Orthorhombic CaNiSi3 from first principles

The starting structure is a calculated one, made by putting other elements into a structure from the Materials Project or the Crystallography Open Database and relaxing it with the learned potential PET-OMat.

Method
r2SCAN: meta-GGA DFT (our DFT code), gave the structure
HSE06: hybrid DFT (our DFT code), relaxed for itself
PBEsol: plane-wave DFT (our DFT code), relaxed for itself

Computing times, on virtual CPUs of a shared AMD EPYC server
Method | k-points | One run
r2SCAN (our DFT code) | 8×8×8 | 92 s on 1 CPU
r2SCAN (VASP) | 8×8×8 | not given
PBEsol (our DFT code) | 8×8×8 | 65 s on 1 CPU
r2SCAN (our DFT code, second run) | 8×8×8 | 75 s on 1 CPU
TM (VASP) | 8×8×8 | not given
HSE06 (our DFT code) | 8×8×8 | 55 s on 12 CPUs
PBEsol+DMFT (w2dynamics) | 10×8×10 | not given
One run is the wall time to compute the 10-atom cell from scratch, at fixed geometry with those k-points, plus any analysis of its bands, orbitals and charges, which differs between methods. DMFT's k-points and times are for primitive cells, which can have fewer atoms, and one run covers its bands and all the iterations of its loop.

The properties listed below are for a state with no moment on Ni. HSE06 tends to make a metal's bands too wide and its moments too large, so a GGA is often nearer to measurement. The density of states is a broadened average over interpolated bands, and can be 20% or more from the value at the Fermi level itself.

Properties
Formation energy (eV/atom): r2SCAN gives −0.488, HSE06 gives −0.469, PBEsol gives −0.548
Volume per atom (Å³): r2SCAN gives 16.67, HSE06 gives 16.59, PBEsol gives 16.36
Bulk modulus (GPa): PBEsol gives 106
Density of states at E_F (states/eV per atom): r2SCAN gives 0.30, HSE06 gives 0.23, PBEsol gives 0.32
Shear modulus (GPa): PBEsol gives 72
Debye temperature from elasticity (K): PBEsol gives 572

It has no band gap in r2SCAN, and the states at the Fermi level are mainly Si p and Ni d. It has none in HSE06 either. Dynamical mean-field theory (PBEsol+DMFT in w2dynamics; U = 8.5 eV and J = 0.93 eV on Ni d) describes the paramagnet at 600 K. Such results depend on U and J. The paramagnet is a Fermi liquid. It has a mass enhancement of 1.0 and no large unscreened d moment.

Stability
At 0 K, PBEsol finds no imaginary vibration at the zone centre, though the machine-learned potential PET-OMat-S finds it unstable, with imaginary vibration in a supercell of 40 atoms (down to 82i cm⁻¹).

Structure
data_CaNiSi3
_symmetry_space_group_name_H-M 'Cmmm'
_symmetry_Int_Tables_number 65
_cell_length_a 3.903
_cell_length_b 21.27
_cell_length_c 4.018
_cell_angle_alpha 90
_cell_angle_beta 90
_cell_angle_gamma 90
loop_
_atom_site_label
_atom_site_fract_x
_atom_site_fract_y
_atom_site_fract_z
Si1 0 0.4446 0
Si2 0 0.0552 0.5
Si3 0 0.2828 0.5
Ca1 0 0.1672 0
Ni1 0 0.3913 0.5